Relaxed structures: TaW3GeSi7

A uniaxial stress strained TaW3GeSi7 along [010]. Positive strain is tensile. Indices refer to the conventional cell of the ordered crystal (Cm). The atoms and the rest of the lattice relaxed, so that the only stress is the imposed one.

TaW3GeSi7 (Cm), +1.5% uniaxial strain along [010], relaxed in r2SCAN:
{"group": "Cm", "cell": {"a": 8.545, "b": 3.282, "c": 12.506, "beta": 107.08}, "sites": [["Ge", "2a", 0.2476, 0, 0.581], ["Si", "2a", 0.0009, 0.5, 0.1664], ["Si", "2a", 0.0018, 0, 0.6667], ["Si", "2a", 0.0024, 0.5, 0.8378], ["Si", "2a", 0.2486, 0.5, 0.4114], ["Si", "2a", 0.2495, 0.5, 0.0846], ["Si", "2a", 0.2536, 0, 0.9202], ["Si", "2a", 0.4975, 0.5, 0.3324], ["Ta", "2a", 0.2514, 0.5, 0.753], ["W", "2a", 0.0021, 0, 0.0038], ["W", "2a", 0.249, 0, 0.2486], ["W", "2a", 0.4955, 0, 0.4941]]}

TaW3GeSi7 (Cm), +1.5% uniaxial strain along [010], relaxed in PBE:
{"group": "Cm", "cell": {"a": 8.612, "b": 3.3, "c": 12.588, "beta": 107.22}, "sites": [["Ge", "2a", 0.2478, 0, 0.5811], ["Si", "2a", 0.0007, 0.5, 0.1664], ["Si", "2a", 0.0019, 0, 0.6668], ["Si", "2a", 0.0025, 0.5, 0.8378], ["Si", "2a", 0.2485, 0.5, 0.4114], ["Si", "2a", 0.2497, 0.5, 0.0845], ["Si", "2a", 0.2535, 0, 0.9202], ["Si", "2a", 0.4977, 0.5, 0.3322], ["Ta", "2a", 0.2515, 0.5, 0.7532], ["W", "2a", 0.0022, 0, 0.0039], ["W", "2a", 0.249, 0, 0.2485], ["W", "2a", 0.4952, 0, 0.4939]]}

TaW3GeSi7 (Cm), +3% uniaxial strain along [010], relaxed in r2SCAN:
{"group": "Cm", "cell": {"a": 8.527, "b": 3.33, "c": 12.458, "beta": 107.26}, "sites": [["Ge", "2a", 0.2475, 0, 0.5813], ["Si", "2a", 0.001, 0.5, 0.1662], ["Si", "2a", 0.002, 0, 0.667], ["Si", "2a", 0.0022, 0.5, 0.8376], ["Si", "2a", 0.2488, 0.5, 0.4115], ["Si", "2a", 0.2494, 0.5, 0.0846], ["Si", "2a", 0.2535, 0, 0.9197], ["Si", "2a", 0.4976, 0.5, 0.3326], ["Ta", "2a", 0.2513, 0.5, 0.7529], ["W", "2a", 0.0022, 0, 0.0038], ["W", "2a", 0.249, 0, 0.2486], ["W", "2a", 0.4955, 0, 0.4942]]}

TaW3GeSi7 (Cm), +3% uniaxial strain along [010], relaxed in PBE:
{"group": "Cm", "cell": {"a": 8.592, "b": 3.349, "c": 12.54, "beta": 107.39}, "sites": [["Ge", "2a", 0.2477, 0, 0.5814], ["Si", "2a", 0.0008, 0.5, 0.1662], ["Si", "2a", 0.002, 0, 0.6672], ["Si", "2a", 0.0023, 0.5, 0.8376], ["Si", "2a", 0.2486, 0.5, 0.4115], ["Si", "2a", 0.2496, 0.5, 0.0845], ["Si", "2a", 0.2534, 0, 0.9198], ["Si", "2a", 0.4978, 0.5, 0.3325], ["Ta", "2a", 0.2514, 0.5, 0.7532], ["W", "2a", 0.0023, 0, 0.0038], ["W", "2a", 0.249, 0, 0.2485], ["W", "2a", 0.4952, 0, 0.4939]]}

TaW3GeSi7 (Cm), +4.5% uniaxial strain along [010], relaxed in r2SCAN:
{"group": "Cm", "cell": {"a": 8.509, "b": 3.379, "c": 12.418, "beta": 107.38}, "sites": [["Ge", "2a", 0.2475, 0, 0.5816], ["Si", "2a", 0.0011, 0.5, 0.166], ["Si", "2a", 0.0019, 0.5, 0.8376], ["Si", "2a", 0.0022, 0, 0.6672], ["Si", "2a", 0.249, 0.5, 0.4116], ["Si", "2a", 0.2492, 0.5, 0.0845], ["Si", "2a", 0.2535, 0, 0.9193], ["Si", "2a", 0.4976, 0.5, 0.3328], ["Ta", "2a", 0.2513, 0.5, 0.7529], ["W", "2a", 0.0022, 0, 0.0037], ["W", "2a", 0.249, 0, 0.2486], ["W", "2a", 0.4956, 0, 0.4942]]}

TaW3GeSi7 (Cm), +4.5% uniaxial strain along [010], relaxed in PBE:
{"group": "Cm", "cell": {"a": 8.575, "b": 3.398, "c": 12.496, "beta": 107.53}, "sites": [["Ge", "2a", 0.2477, 0, 0.5816], ["Si", "2a", 0.0009, 0.5, 0.166], ["Si", "2a", 0.002, 0.5, 0.8375], ["Si", "2a", 0.0022, 0, 0.6673], ["Si", "2a", 0.2489, 0.5, 0.4116], ["Si", "2a", 0.2494, 0.5, 0.0844], ["Si", "2a", 0.2533, 0, 0.9194], ["Si", "2a", 0.4978, 0.5, 0.3327], ["Ta", "2a", 0.2513, 0.5, 0.7532], ["W", "2a", 0.0023, 0, 0.0038], ["W", "2a", 0.249, 0, 0.2485], ["W", "2a", 0.4953, 0, 0.4939]]}

TaW3GeSi7 (Cm), +4.5% uniaxial strain along [010], other dimensions held, relaxed in r2SCAN:
{"group": "Cm", "cell": {"a": 8.566, "b": 3.379, "c": 12.559, "beta": 106.89}, "sites": [["Ge", "2a", 0.247, 0, 0.5813], ["Si", "2a", 0.0014, 0.5, 0.166], ["Si", "2a", 0.0018, 0.5, 0.838], ["Si", "2a", 0.0023, 0, 0.6668], ["Si", "2a", 0.2491, 0.5, 0.0848], ["Si", "2a", 0.2491, 0.5, 0.4113], ["Si", "2a", 0.254, 0, 0.9197], ["Si", "2a", 0.4973, 0.5, 0.3328], ["Ta", "2a", 0.2513, 0.5, 0.753], ["W", "2a", 0.0024, 0, 0.0039], ["W", "2a", 0.249, 0, 0.2486], ["W", "2a", 0.4953, 0, 0.4938]]}

TaW3GeSi7 (Cm), +4.5% uniaxial strain along [010], other dimensions held, relaxed in PBE:
{"group": "Cm", "cell": {"a": 8.633, "b": 3.398, "c": 12.644, "beta": 107.03}, "sites": [["Ge", "2a", 0.2472, 0, 0.5813], ["Si", "2a", 0.0012, 0.5, 0.1661], ["Si", "2a", 0.0019, 0.5, 0.838], ["Si", "2a", 0.0023, 0, 0.6669], ["Si", "2a", 0.2489, 0.5, 0.4112], ["Si", "2a", 0.2493, 0.5, 0.0847], ["Si", "2a", 0.2539, 0, 0.9198], ["Si", "2a", 0.4975, 0.5, 0.3326], ["Ta", "2a", 0.2514, 0.5, 0.7533], ["W", "2a", 0.0025, 0, 0.004], ["W", "2a", 0.2489, 0, 0.2485], ["W", "2a", 0.495, 0, 0.4935]]}
